Relaxed structures: CoPd

Biaxial strain was applied to CoPd in the (001) plane. Positive strain is tensile. The atoms and the rest of the lattice relaxed, so that the only stress is the imposed one.

CoPd (P4/mmm), -1% biaxial strain in the (001) plane, spin-polarized, relaxed in PBEsol (GPAW):
{"group": "P4/mmm", "cell": {"a": 2.603, "c": 3.728}, "sites": [["Co", "1a", 0, 0, 0], ["Pd", "1d", 0.5, 0.5, 0.5]]}

CoPd (P4/mmm), +1% biaxial strain in the (001) plane, spin-polarized, relaxed in PBEsol (GPAW):
{"group": "P4/mmm", "cell": {"a": 2.655, "c": 3.648}, "sites": [["Co", "1a", 0, 0, 0], ["Pd", "1d", 0.5, 0.5, 0.5]]}

CoPd (P4/mmm), +2% biaxial strain in the (001) plane, spin-polarized, relaxed in PBEsol (GPAW):
{"group": "P4/mmm", "cell": {"a": 2.682, "c": 3.605}, "sites": [["Co", "1a", 0, 0, 0], ["Pd", "1d", 0.5, 0.5, 0.5]]}

CoPd (P4/mmm), +2% biaxial strain in the (001) plane, other dimensions held, spin-polarized, relaxed in PBEsol (GPAW):
{"group": "P4/mmm", "cell": {"a": 2.682, "c": 3.688}, "sites": [["Co", "1a", 0, 0, 0], ["Pd", "1d", 0.5, 0.5, 0.5]]}
